Computed properties of BiSbNb2O8 (P-1)

This crystal was derived from BiNbO4 (P-1) by replacing 50% of the Bi by Sb in an ordered pattern.

Method
Our DFT code relaxed the cell in r2SCAN, with our DFT code's soft PAW datasets, plane waves to 500 eV, Gaussian smearing of 0.02 eV. That geometry also served for the hybrid HSE06 (our DFT code). A copy was also relaxed with PBEsol (our DFT code).

Computing times, on virtual CPUs of a shared AMD EPYC server
Method | k-points | One run
r2SCAN (our DFT code) | 4×3×3 | 1.7 min on 1 CPU
PBEsol (our DFT code) | 4×3×3 | 56 s on 1 CPU
r2SCAN+D3(BJ)-ATM (our DFT code) | 4×3×3 | 59 s on 1 CPU
HSE06 (our DFT code) | 2×2×2 | 76 s on 1 CPU
DD-RSH-CAM (VASP) | 2×2×2 | not given
One run is the wall time to compute the 24-atom cell from scratch, at fixed geometry with those k-points, plus any analysis of its bands, orbitals and charges, which differs between methods. One run of DD-RSH-CAM (VASP) leaves out the run for its permittivity.

Spin-orbit coupling is left out of the properties listed below, though the crystal holds Bi and Sb.

Structure
data_BiSbNb2O8
_symmetry_space_group_name_H-M 'P-1'
_symmetry_Int_Tables_number 2
_cell_length_a 5.52
_cell_length_b 7.659
_cell_length_c 8.085
_cell_angle_alpha 102.41
_cell_angle_beta 91.01
_cell_angle_gamma 93.24
loop_
_atom_site_label
_atom_site_fract_x
_atom_site_fract_y
_atom_site_fract_z
O1 0.0338 0.8404 0.3426
O2 0.0638 0.4474 0.2802
O3 0.9268 0.0995 0.1852
O4 0.2225 0.6732 0.0491
O5 0.6597 0.3133 0.4535
O6 0.5793 0.5458 0.24
O7 0.4558 0.1673 0.1458
O8 0.4808 0.1017 0.6733
Nb1 0.7398 0.3205 0.1728
Nb2 0.2778 0.6489 0.3167
Sb1 0.2151 0.1531 0.8465
Bi1 0.2761 0.1274 0.3714

Stability
At 0 K, r2SCAN finds no imaginary vibration at the zone centre. Its r2SCAN energy of mixing from BiNbO4 and SbNbO4 in the P-1 structure is −6 meV/atom.

Properties
Band gap (eV): r2SCAN gives 2.86, HSE06 gives 3.63, PBEsol gives 2.32
Formation energy (eV/atom): r2SCAN gives −2.284, PBEsol gives −2.165
Volume per atom (Å³): r2SCAN gives 13.88, PBEsol gives 13.51
Mean static permittivity: r2SCAN gives 32.0, PBEsol gives 37.6

In r2SCAN the gap is direct; the valence edge is mainly O p; the conduction edge is mainly Nb d.